Relaxed structures: MgCd3Zn4O8

A uniaxial stress strained MgCd3Zn4O8 along [001]. Positive strain is tensile. Indices refer to the conventional cell of the ordered crystal (Pm). On the hexagonal axes of the simpler crystal in which Mg and Cd aren't told apart, [001] is of the type <0001>. The atoms and the rest of the lattice relaxed, so that the only stress is the imposed one.

MgCd3Zn4O8 (Pm), +0.75% uniaxial strain along [001], relaxed in PBEsol (VASP):
{"group": "Pm", "cell": {"a": 5.805, "b": 3.339, "c": 11.073, "beta": 90.05}, "sites": [["Cd", "1a", 0.6519, 0, 0.4841], ["Cd", "1b", 0.1765, 0.5, 0.4923], ["Cd", "1b", 0.8348, 0.5, 0.7576], ["Mg", "1a", 0.3322, 0, 0.7666], ["O", "1a", 0.3315, 0, 0.0582], ["O", "1a", 0.3334, 0, 0.5877], ["O", "1a", 0.6438, 0, 0.8317], ["O", "1a", 0.6662, 0, 0.2853], ["O", "1b", 0.1687, 0.5, 0.292], ["O", "1b", 0.1875, 0.5, 0.8244], ["O", "1b", 0.832, 0.5, 0.5616], ["O", "1b", 0.8376, 0.5, 0.0574], ["Zn", "1a", 0.3314, 0, 0.2352], ["Zn", "1a", 0.6662, 0, 0.007], ["Zn", "1b", 0.169, 0.5, 0.0018], ["Zn", "1b", 0.8373, 0.5, 0.2358]]}

MgCd3Zn4O8 (Pm), +1.5% uniaxial strain along [001], relaxed in PBEsol (VASP):
{"group": "Pm", "cell": {"a": 5.788, "b": 3.33, "c": 11.155, "beta": 90.05}, "sites": [["Cd", "1a", 0.6518, 0, 0.4834], ["Cd", "1b", 0.1769, 0.5, 0.4918], ["Cd", "1b", 0.8345, 0.5, 0.7565], ["Mg", "1a", 0.3321, 0, 0.7663], ["O", "1a", 0.3315, 0, 0.0588], ["O", "1a", 0.3336, 0, 0.5882], ["O", "1a", 0.6439, 0, 0.8322], ["O", "1a", 0.6662, 0, 0.2861], ["O", "1b", 0.1688, 0.5, 0.2927], ["O", "1b", 0.1871, 0.5, 0.825], ["O", "1b", 0.832, 0.5, 0.562], ["O", "1b", 0.8375, 0.5, 0.0581], ["Zn", "1a", 0.3315, 0, 0.2347], ["Zn", "1a", 0.6662, 0, 0.0063], ["Zn", "1b", 0.1689, 0.5, 0.0012], ["Zn", "1b", 0.8374, 0.5, 0.2354]]}

MgCd3Zn4O8 (Pm), +2.25% uniaxial strain along [001], relaxed in PBEsol (VASP):
{"group": "Pm", "cell": {"a": 5.771, "b": 3.321, "c": 11.238, "beta": 90.05}, "sites": [["Cd", "1a", 0.6518, 0, 0.4828], ["Cd", "1b", 0.1774, 0.5, 0.4914], ["Cd", "1b", 0.8342, 0.5, 0.7555], ["Mg", "1a", 0.3322, 0, 0.7659], ["O", "1a", 0.3314, 0, 0.0594], ["O", "1a", 0.334, 0, 0.5887], ["O", "1a", 0.6442, 0, 0.8327], ["O", "1a", 0.6661, 0, 0.2868], ["O", "1b", 0.1687, 0.5, 0.2934], ["O", "1b", 0.1867, 0.5, 0.8255], ["O", "1b", 0.8321, 0.5, 0.5623], ["O", "1b", 0.8374, 0.5, 0.0587], ["Zn", "1a", 0.3314, 0, 0.2342], ["Zn", "1a", 0.6662, 0, 0.0057], ["Zn", "1b", 0.1687, 0.5, 0.0007], ["Zn", "1b", 0.8373, 0.5, 0.2349]]}

MgCd3Zn4O8 (Pm), +2.25% uniaxial strain along [001], other dimensions held, relaxed in PBEsol (VASP):
{"group": "Pm", "cell": {"a": 5.822, "b": 3.348, "c": 11.238, "beta": 90.05}, "sites": [["Cd", "1a", 0.653, 0, 0.484], ["Cd", "1b", 0.1764, 0.5, 0.492], ["Cd", "1b", 0.8346, 0.5, 0.7568], ["Mg", "1a", 0.3324, 0, 0.7659], ["O", "1a", 0.3316, 0, 0.059], ["O", "1a", 0.3339, 0, 0.5875], ["O", "1a", 0.6441, 0, 0.832], ["O", "1a", 0.6658, 0, 0.2867], ["O", "1b", 0.1683, 0.5, 0.2927], ["O", "1b", 0.1871, 0.5, 0.8251], ["O", "1b", 0.8323, 0.5, 0.5624], ["O", "1b", 0.8373, 0.5, 0.0581], ["Zn", "1a", 0.3313, 0, 0.2346], ["Zn", "1a", 0.666, 0, 0.0058], ["Zn", "1b", 0.169, 0.5, 0.0011], ["Zn", "1b", 0.8367, 0.5, 0.2351]]}
